Relaxed structures: Ir4Rh

In Ir4Rh, one Rh atom in 6 was replaced by Pd, Ag or Pt. All runs used one cell of 30 atoms, in which the atoms and the lattice relaxed.

Ir4Rh (C2/m), relaxed in r2SCAN:
{"group": "C2/m", "cell": {"a": 8.575, "b": 3.833, "c": 6.063, "beta": 134.98}, "sites": [["Ir", "4i", 0.0991, 0.5, 0.7989], ["Ir", "4i", 0.1998, 0, 0.6007], ["Rh", "2a", 0, 0, 0]]}

Ir4Rh (C2/m), relaxed in PBEsol:
{"group": "C2/m", "cell": {"a": 8.541, "b": 3.818, "c": 6.038, "beta": 134.99}, "sites": [["Ir", "4i", 0.0991, 0.5, 0.3992], ["Ir", "4i", 0.1999, 0, 0.799], ["Rh", "2a", 0, 0, 0]]}

Pd substituting for Rh in Ir4Rh (C2/m), 1 in 6, relaxed in r2SCAN:
{"group": "C2/m", "cell": {"a": 8.583, "b": 11.507, "c": 8.583, "beta": 90.01}, "sites": [["Ir", "4i", 0.1007, 0, 0.6981], ["Ir", "4i", 0.1009, 0.5, 0.1995], ["Ir", "4i", 0.1978, 0.5, 0.8984], ["Ir", "4i", 0.1997, 0, 0.4], ["Ir", "8j", 0.1006, 0.3334, 0.6996], ["Ir", "8j", 0.1015, 0.168, 0.201], ["Ir", "8j", 0.1993, 0.333, 0.3994], ["Ir", "8j", 0.201, 0.1676, 0.8985], ["Pd", "2a", 0, 0, 0], ["Rh", "2d", 0, 0.5, 0.5], ["Rh", "4g", 0, 0.3331, 0], ["Rh", "4h", 0, 0.1663, 0.5]]}

Pd substituting for Rh in Ir4Rh (C2/m), 1 in 6, relaxed in PBEsol:
{"group": "C2/m", "cell": {"a": 8.547, "b": 11.463, "c": 8.548, "beta": 90.01}, "sites": [["Ir", "4i", 0.1006, 0, 0.6981], ["Ir", "4i", 0.1008, 0.5, 0.1995], ["Ir", "4i", 0.1979, 0.5, 0.8986], ["Ir", "4i", 0.1997, 0, 0.4], ["Ir", "8j", 0.1005, 0.3334, 0.6996], ["Ir", "8j", 0.1013, 0.1679, 0.2008], ["Ir", "8j", 0.1994, 0.333, 0.3995], ["Ir", "8j", 0.2009, 0.1676, 0.8987], ["Pd", "2a", 0, 0, 0], ["Rh", "2d", 0, 0.5, 0.5], ["Rh", "4g", 0, 0.3331, 0], ["Rh", "4h", 0, 0.1664, 0.5]]}

Ag substituting for Rh in Ir4Rh (C2/m), 1 in 6, relaxed in r2SCAN:
{"group": "C2/m", "cell": {"a": 8.595, "b": 11.525, "c": 8.594, "beta": 90.01}, "sites": [["Ag", "2a", 0, 0, 0], ["Ir", "4i", 0.1009, 0, 0.3038], ["Ir", "4i", 0.1023, 0.5, 0.8005], ["Ir", "4i", 0.1954, 0.5, 0.1026], ["Ir", "4i", 0.2002, 0, 0.6006], ["Ir", "8j", 0.1004, 0.3332, 0.3002], ["Ir", "8j", 0.102, 0.1689, 0.7971], ["Ir", "8j", 0.1996, 0.3334, 0.6], ["Ir", "8j", 0.2023, 0.1688, 0.1023], ["Rh", "2d", 0, 0.5, 0.5], ["Rh", "4g", 0, 0.333, 0], ["Rh", "4h", 0, 0.1661, 0.5]]}

Ag substituting for Rh in Ir4Rh (C2/m), 1 in 6, relaxed in PBEsol:
{"group": "C2/m", "cell": {"a": 8.559, "b": 11.479, "c": 8.559, "beta": 90.0}, "sites": [["Ag", "2a", 0, 0, 0], ["Ir", "4i", 0.1008, 0, 0.3038], ["Ir", "4i", 0.102, 0.5, 0.8005], ["Ir", "4i", 0.1956, 0.5, 0.1023], ["Ir", "4i", 0.2001, 0, 0.6005], ["Ir", "8j", 0.1003, 0.3333, 0.3003], ["Ir", "8j", 0.1019, 0.1688, 0.7974], ["Ir", "8j", 0.1996, 0.3334, 0.6], ["Ir", "8j", 0.2021, 0.1686, 0.1021], ["Rh", "2d", 0, 0.5, 0.5], ["Rh", "4g", 0, 0.333, 0], ["Rh", "4h", 0, 0.1662, 0.5]]}

Pt substituting for Rh in Ir4Rh (C2/m), 1 in 6, relaxed in r2SCAN:
{"group": "C2/m", "cell": {"a": 8.586, "b": 11.514, "c": 8.586, "beta": 90.02}, "sites": [["Ir", "4i", 0.1003, 0.5, 0.1998], ["Ir", "4i", 0.1012, 0, 0.6977], ["Ir", "4i", 0.1978, 0.5, 0.8985], ["Ir", "4i", 0.1998, 0, 0.4], ["Ir", "8j", 0.1006, 0.3334, 0.6994], ["Ir", "8j", 0.1014, 0.1679, 0.201], ["Ir", "8j", 0.1993, 0.3331, 0.3994], ["Ir", "8j", 0.2009, 0.1675, 0.8985], ["Pt", "2a", 0, 0, 0], ["Rh", "2d", 0, 0.5, 0.5], ["Rh", "4g", 0, 0.3333, 0], ["Rh", "4h", 0, 0.1666, 0.5]]}

Pt substituting for Rh in Ir4Rh (C2/m), 1 in 6, relaxed in PBEsol:
{"group": "C2/m", "cell": {"a": 8.551, "b": 11.47, "c": 8.552, "beta": 90.02}, "sites": [["Ir", "4i", 0.1002, 0.5, 0.1998], ["Ir", "4i", 0.1011, 0, 0.6977], ["Ir", "4i", 0.1978, 0.5, 0.8987], ["Ir", "4i", 0.1998, 0, 0.3999], ["Ir", "8j", 0.1005, 0.3334, 0.6994], ["Ir", "8j", 0.1013, 0.1678, 0.2009], ["Ir", "8j", 0.1994, 0.3331, 0.3995], ["Ir", "8j", 0.2008, 0.1675, 0.8987], ["Pt", "2a", 0, 0, 0], ["Rh", "2d", 0, 0.5, 0.5], ["Rh", "4g", 0, 0.3333, 0], ["Rh", "4h", 0, 0.1666, 0.5]]}
